Relaxed structures: Ge2Si3

In Ge2Si3, every Ge atom was replaced by C or Sn. Each began in the structure of Ge2Si3, and the atoms and the lattice relaxed within its symmetry.

C2Si3 (R3m), unstable to distortion according to a learned potential, relaxed in PBE (VASP):
{"group": "R3m", "cell": {"a": 2.893, "c": 48.891}, "sites": [["C", "3a", 0, 0, 0.2479], ["C", "3a", 0, 0, 0.2796], ["C", "3a", 0, 0, 0.5176], ["C", "3a", 0, 0, 0.9039], ["Si", "3a", 0, 0, 0.0504], ["Si", "3a", 0, 0, 0.1027], ["Si", "3a", 0, 0, 0.4789], ["Si", "3a", 0, 0, 0.6278], ["Si", "3a", 0, 0, 0.6764], ["Si", "3a", 0, 0, 0.8649]]}

Sn2Si3 (R3m), relaxed in PBE (VASP):
{"group": "R3m", "cell": {"a": 4.176, "c": 51.905}, "sites": [["Si", "3a", 0, 0, 0.0511], ["Si", "3a", 0, 0, 0.0967], ["Si", "3a", 0, 0, 0.4427], ["Si", "3a", 0, 0, 0.6594], ["Si", "3a", 0, 0, 0.705], ["Si", "3a", 0, 0, 0.8448], ["Sn", "3a", 0, 0, 0.2536], ["Sn", "3a", 0, 0, 0.3084], ["Sn", "3a", 0, 0, 0.4935], ["Sn", "3a", 0, 0, 0.8948]]}

Sn2Si3 (R3m), held on the lattice of Ge2Si3, relaxed in PBE (VASP):
{"group": "R3m", "cell": {"a": 3.941, "c": 48.269}, "sites": [["Si", "3a", 0, 0, 0.1562], ["Si", "3a", 0, 0, 0.2931], ["Si", "3a", 0, 0, 0.3395], ["Si", "3a", 0, 0, 0.5591], ["Si", "3a", 0, 0, 0.9027], ["Si", "3a", 0, 0, 0.9494], ["Sn", "3a", 0, 0, 0.106], ["Sn", "3a", 0, 0, 0.5079], ["Sn", "3a", 0, 0, 0.6907], ["Sn", "3a", 0, 0, 0.7453]]}
